Relaxed structures: HfTi3Co2Au2

Hydrostatic pressure was applied to HfTi3Co2Au2. The atoms and the lattice relaxed at each pressure.

HfTi3Co2Au2 (Cm), at 5 GPa, relaxed in r2SCAN (VASP):
{"group": "Cm", "cell": {"a": 10.749, "b": 8.454, "c": 6.089, "beta": 117.56}, "sites": [["Au", "2a", 0.2155, 0, 0.2679], ["Au", "2a", 0.2262, 0.5, 0.2955], ["Au", "4b", 0.0329, 0.2502, 0.722], ["Co", "2a", 0.2063, 0.5, 0.8394], ["Co", "2a", 0.2115, 0, 0.8155], ["Co", "4b", 0.0417, 0.2512, 0.1834], ["Hf", "2a", 0.0022, 0.5, 0.414], ["Hf", "2a", 0.4403, 0.5, 0.8875], ["Ti", "2a", 0.0055, 0, 0.4142], ["Ti", "2a", 0.4486, 0, 0.9047], ["Ti", "4b", 0.2437, 0.2378, 0.5806], ["Ti", "4b", 0.3037, 0.2534, 0.0946]]}

HfTi3Co2Au2 (Cm), at 5 GPa, relaxed in PBEsol (VASP):
{"group": "Cm", "cell": {"a": 10.7, "b": 8.47, "c": 5.977, "beta": 117.98}, "sites": [["Au", "2a", 0.2141, 0, 0.2675], ["Au", "2a", 0.2256, 0.5, 0.2999], ["Au", "4b", 0.0344, 0.2498, 0.7212], ["Co", "2a", 0.2056, 0.5, 0.8477], ["Co", "2a", 0.2115, 0, 0.8198], ["Co", "4b", 0.0421, 0.2515, 0.1786], ["Hf", "2a", 0.0014, 0.5, 0.4127], ["Hf", "2a", 0.4364, 0.5, 0.8799], ["Ti", "2a", 0.005, 0, 0.414], ["Ti", "2a", 0.4463, 0, 0.8976], ["Ti", "4b", 0.2442, 0.2368, 0.58], ["Ti", "4b", 0.3063, 0.254, 0.1007]]}

HfTi3Co2Au2 (Cm), at 10 GPa, relaxed in r2SCAN (VASP):
{"group": "Cm", "cell": {"a": 10.685, "b": 8.442, "c": 5.982, "beta": 117.83}, "sites": [["Au", "2a", 0.2154, 0, 0.2707], ["Au", "2a", 0.2257, 0.5, 0.2978], ["Au", "4b", 0.0333, 0.25, 0.7201], ["Co", "2a", 0.2064, 0.5, 0.8425], ["Co", "2a", 0.2118, 0, 0.8187], ["Co", "4b", 0.0416, 0.2515, 0.1803], ["Hf", "2a", 0.0013, 0.5, 0.4123], ["Hf", "2a", 0.439, 0.5, 0.884], ["Ti", "2a", 0.0046, 0, 0.4137], ["Ti", "2a", 0.4472, 0, 0.8995], ["Ti", "4b", 0.2446, 0.2384, 0.5813], ["Ti", "4b", 0.3048, 0.2535, 0.0987]]}

HfTi3Co2Au2 (Cm), at 10 GPa, relaxed in PBEsol (VASP):
{"group": "Cm", "cell": {"a": 10.65, "b": 8.482, "c": 5.829, "beta": 117.97}, "sites": [["Au", "2a", 0.2142, 0, 0.2749], ["Au", "2a", 0.2233, 0.5, 0.2998], ["Au", "4b", 0.0354, 0.2497, 0.7182], ["Co", "2a", 0.2065, 0.5, 0.8452], ["Co", "2a", 0.2124, 0, 0.824], ["Co", "4b", 0.0415, 0.2515, 0.1768], ["Hf", "2a", 0.4375, 0.5, 0.8783], ["Hf", "2a", 0.4985, 0, 0.4083], ["Ti", "2a", 0.0035, 0, 0.4137], ["Ti", "2a", 0.4438, 0, 0.8897], ["Ti", "4b", 0.2461, 0.2397, 0.5823], ["Ti", "4b", 0.3071, 0.2543, 0.1058]]}

HfTi3Co2Au2 (Cm), at 15 GPa, relaxed in r2SCAN (VASP):
{"group": "Cm", "cell": {"a": 10.634, "b": 8.445, "c": 5.86, "beta": 117.89}, "sites": [["Au", "2a", 0.2151, 0, 0.2756], ["Au", "2a", 0.224, 0.5, 0.2987], ["Au", "4b", 0.0343, 0.2498, 0.7178], ["Co", "2a", 0.2069, 0.5, 0.8423], ["Co", "2a", 0.2123, 0, 0.822], ["Co", "4b", 0.0413, 0.2516, 0.1783], ["Hf", "2a", 0.4391, 0.5, 0.8818], ["Hf", "2a", 0.4992, 0, 0.4093], ["Ti", "2a", 0.0033, 0, 0.4131], ["Ti", "2a", 0.4453, 0, 0.8935], ["Ti", "4b", 0.2461, 0.2401, 0.5828], ["Ti", "4b", 0.3057, 0.2537, 0.103]]}

HfTi3Co2Au2 (Cm), at 15 GPa, relaxed in PBEsol (VASP) (doubtful: it relaxed to a cell whose proportions differ from the given one's by over 8%):
{"group": "Cm", "cell": {"a": 10.634, "b": 8.705, "c": 5.419, "beta": 116.75}, "sites": [["Au", "2a", 0.2128, 0, 0.3024], ["Au", "2a", 0.2165, 0.5, 0.3087], ["Au", "4b", 0.0389, 0.2493, 0.7009], ["Co", "2a", 0.2104, 0.5, 0.8362], ["Co", "2a", 0.2162, 0, 0.8289], ["Co", "4b", 0.0378, 0.2502, 0.175], ["Hf", "2a", 0.4453, 0.5, 0.8758], ["Hf", "2a", 0.4854, 0, 0.3883], ["Ti", "2a", 0.4467, 0, 0.8753], ["Ti", "2a", 0.492, 0.5, 0.4012], ["Ti", "4b", 0.2581, 0.2455, 0.6], ["Ti", "4b", 0.3025, 0.2549, 0.1157]]}
